Relaxed structures: Rh5Si3

In Rh5Si3, a fraction x of the Si atoms was replaced by Ge. Every composition used one cell of 16 atoms with 6 of these sites, and the atoms and the lattice relaxed.

Rh5Si3 (Pbam), relaxed in r2SCAN:
{"group": "Pbam", "cell": {"a": 5.346, "b": 10.219, "c": 3.868}, "sites": [["Rh", "2a", 0, 0, 0], ["Rh", "4g", 0.1604, 0.2875, 0], ["Rh", "4h", 0.1663, 0.6074, 0.5], ["Si", "2c", 0, 0.5, 0], ["Si", "4h", 0.0943, 0.8448, 0.5]]}

Rh5Si3 (Pbam), relaxed in PBEsol:
{"group": "Pbam", "cell": {"a": 5.281, "b": 10.111, "c": 3.893}, "sites": [["Rh", "2a", 0, 0, 0], ["Rh", "4g", 0.1558, 0.2848, 0], ["Rh", "4h", 0.1697, 0.6069, 0.5], ["Si", "2c", 0, 0.5, 0], ["Si", "4h", 0.1073, 0.8492, 0.5]]}

Rh5Si3 (Pbam), relaxed in HSE06:
{"group": "Pbam", "cell": {"a": 5.3, "b": 10.199, "c": 3.853}, "sites": [["Rh", "2a", 0, 0, 0], ["Rh", "4g", 0.1616, 0.2888, 0], ["Rh", "4h", 0.1668, 0.6077, 0.5], ["Si", "2c", 0, 0.5, 0], ["Si", "4h", 0.0967, 0.8459, 0.5]]}

Rh5Si2Ge (Pbam), relaxed in PBEsol:
{"group": "Pbam", "cell": {"a": 5.331, "b": 10.283, "c": 3.902}, "sites": [["Ge", "2c", 0, 0.5, 0], ["Rh", "2a", 0, 0, 0], ["Rh", "4g", 0.1618, 0.2836, 0], ["Rh", "4h", 0.1711, 0.6109, 0.5], ["Si", "4h", 0.1001, 0.8459, 0.5]]}

Rh5Si2Ge (Pbam), relaxed in HSE06:
{"group": "Pbam", "cell": {"a": 5.336, "b": 10.42, "c": 3.863}, "sites": [["Ge", "2c", 0, 0.5, 0], ["Rh", "2a", 0, 0, 0], ["Rh", "4g", 0.1696, 0.2879, 0], ["Rh", "4h", 0.1674, 0.6124, 0.5], ["Si", "4h", 0.0902, 0.8429, 0.5]]}

Rh5SiGe2 (Pmc21), relaxed in PBEsol:
{"group": "Pmc2_1", "cell": {"a": 3.933, "b": 5.381, "c": 10.301}, "sites": [["Ge", "2a", 0, 0.2493, 0.9998], ["Ge", "2b", 0.5, 0.145, 0.3495], ["Rh", "2a", 0, 0.0966, 0.7805], ["Rh", "2a", 0, 0.2584, 0.5032], ["Rh", "2a", 0, 0.4086, 0.2163], ["Rh", "2b", 0.5, 0.0737, 0.1066], ["Rh", "2b", 0.5, 0.4153, 0.8889], ["Si", "2b", 0.5, 0.3518, 0.6552]]}

Rh5SiGe2 (Pmc21), relaxed in HSE06:
{"group": "Pmc2_1", "cell": {"a": 3.899, "b": 5.393, "c": 10.419}, "sites": [["Ge", "2a", 0, 0.2487, 0.9999], ["Ge", "2b", 0.5, 0.1554, 0.347], ["Rh", "2a", 0, 0.0899, 0.7849], ["Rh", "2a", 0, 0.2566, 0.5016], ["Rh", "2a", 0, 0.4179, 0.2114], ["Rh", "2b", 0.5, 0.0767, 0.1084], ["Rh", "2b", 0.5, 0.4104, 0.888], ["Si", "2b", 0.5, 0.3408, 0.6587]]}

Rh10SiGe5 (Pm), relaxed in PBEsol:
{"group": "Pm", "cell": {"a": 5.394, "b": 3.958, "c": 10.305, "beta": 90.07}, "sites": [["Ge", "1a", 0.006, 0, 0.4982], ["Ge", "1a", 0.5065, 0, 0.0017], ["Ge", "1b", 0.3959, 0.5, 0.6561], ["Ge", "1b", 0.608, 0.5, 0.3511], ["Ge", "1b", 0.894, 0.5, 0.8472], ["Rh", "1a", 0.0017, 0, 0.0055], ["Rh", "1a", 0.1506, 0, 0.7192], ["Rh", "1a", 0.3406, 0, 0.216], ["Rh", "1a", 0.4926, 0, 0.498], ["Rh", "1a", 0.6517, 0, 0.7827], ["Rh", "1a", 0.8467, 0, 0.2795], ["Rh", "1b", 0.1641, 0.5, 0.3837], ["Rh", "1b", 0.3276, 0.5, 0.8988], ["Rh", "1b", 0.6768, 0.5, 0.1099], ["Rh", "1b", 0.8303, 0.5, 0.6032], ["Si", "1b", 0.107, 0.5, 0.1494]]}

Rh10SiGe5 (Pm), relaxed in HSE06:
{"group": "Pm", "cell": {"a": 5.414, "b": 3.922, "c": 10.418, "beta": 90.18}, "sites": [["Ge", "1a", 0.005, 0, 0.4981], ["Ge", "1a", 0.5056, 0, 0.0019], ["Ge", "1b", 0.4066, 0.5, 0.6586], ["Ge", "1b", 0.5976, 0.5, 0.3483], ["Ge", "1b", 0.9055, 0.5, 0.8443], ["Rh", "1a", 0.0011, 0, 0.0047], ["Rh", "1a", 0.1577, 0, 0.714], ["Rh", "1a", 0.3315, 0, 0.2114], ["Rh", "1a", 0.4939, 0, 0.4975], ["Rh", "1a", 0.6597, 0, 0.7876], ["Rh", "1a", 0.8408, 0, 0.2839], ["Rh", "1b", 0.1604, 0.5, 0.3837], ["Rh", "1b", 0.3328, 0.5, 0.8965], ["Rh", "1b", 0.6731, 0.5, 0.1113], ["Rh", "1b", 0.8339, 0.5, 0.6047], ["Si", "1b", 0.0949, 0.5, 0.1535]]}

Rh5Ge3 (Pbam), relaxed in r2SCAN:
{"group": "Pbam", "cell": {"a": 5.48, "b": 10.488, "c": 3.947}, "sites": [["Ge", "2c", 0, 0.5, 0], ["Ge", "4h", 0.0927, 0.8445, 0.5], ["Rh", "2a", 0, 0, 0], ["Rh", "4g", 0.1592, 0.2854, 0], ["Rh", "4h", 0.1645, 0.6083, 0.5]]}

Rh5Ge3 (Pbam), relaxed in PBEsol:
{"group": "Pbam", "cell": {"a": 5.403, "b": 10.321, "c": 3.979}, "sites": [["Ge", "2c", 0, 0.5, 0], ["Ge", "4h", 0.1087, 0.8489, 0.5], ["Rh", "2a", 0, 0, 0], ["Rh", "4g", 0.1518, 0.2813, 0], ["Rh", "4h", 0.1698, 0.6069, 0.5]]}

Rh5Ge3 (Pbam), relaxed in HSE06:
{"group": "Pbam", "cell": {"a": 5.429, "b": 10.43, "c": 3.944}, "sites": [["Ge", "2c", 0, 0.5, 0], ["Ge", "4h", 0.0967, 0.8459, 0.5], ["Rh", "2a", 0, 0, 0], ["Rh", "4g", 0.1598, 0.2862, 0], ["Rh", "4h", 0.1653, 0.6081, 0.5]]}
